Relaxed structures: In2Al4NAs5

One point defect at a time was put into In2Al4NAs5: In-on-Al antisite (site 2 of 4); As vacancy (site 2 of 5). The perfect cell has 36 atoms. Its lattice was held, and the atoms relaxed.

A neutral In-on-Al antisite (site 2 of 4) in In2Al4NAs5 (P3m1), 36-atom cell, relaxed in PBEsol (Quantum ESPRESSO):
{"group": "P31m", "cell": {"a": 6.887, "c": 19.537}, "sites": [["Al", "1a", 0, 0, 0.3172], ["Al", "2b", "1/3", "2/3", 0.3151], ["Al", "2b", "1/3", "2/3", 0.6754], ["Al", "3c", 0, 0.6643, 0.8466], ["Al", "3c", 0, 0.6683, 0.1448], ["As", "1a", 0, 0, 0.1918], ["As", "1a", 0, 0, 0.5415], ["As", "1a", 0, 0, 0.8861], ["As", "2b", "1/3", "2/3", 0.1899], ["As", "2b", "1/3", "2/3", 0.5502], ["As", "2b", "1/3", "2/3", 0.8889], ["As", "3c", 0, 0.6496, 0.7211], ["As", "3c", 0, 0.6646, 0.358], ["In", "1a", 0, 0, 0.0213], ["In", "1a", 0, 0, 0.674], ["In", "2b", "1/3", "2/3", 0.0231], ["In", "3c", 0, 0.6604, 0.4912], ["N", "3c", 0, 0.6685, 0.0492]]}

A neutral As vacancy (site 2 of 5) in In2Al4NAs5 (P3m1), 36-atom cell, spin-polarized, relaxed in PBEsol (Quantum ESPRESSO):
{"group": "P31m", "cell": {"a": 6.887, "c": 19.537}, "sites": [["Al", "1a", 0, 0, 0.1453], ["Al", "1a", 0, 0, 0.8281], ["Al", "2b", "1/3", "2/3", 0.1421], ["Al", "2b", "1/3", "2/3", 0.8416], ["Al", "3c", 0, 0.2966, 0.682], ["Al", "3c", 0, 0.3388, 0.3179], ["As", "1a", 0, 0, 0.3563], ["As", "2b", "1/3", "2/3", 0.3652], ["As", "2b", "1/3", "2/3", 0.7162], ["As", "3c", 0, 0.321, 0.5561], ["As", "3c", 0, 0.3258, 0.8806], ["As", "3c", 0, 0.3361, 0.1908], ["In", "1a", 0, 0, 0.489], ["In", "2b", "1/3", "2/3", 0.5017], ["In", "3c", 0, 0.3285, 0.0192], ["N", "1a", 0, 0, 0.0489], ["N", "2b", "1/3", "2/3", 0.0454]]}
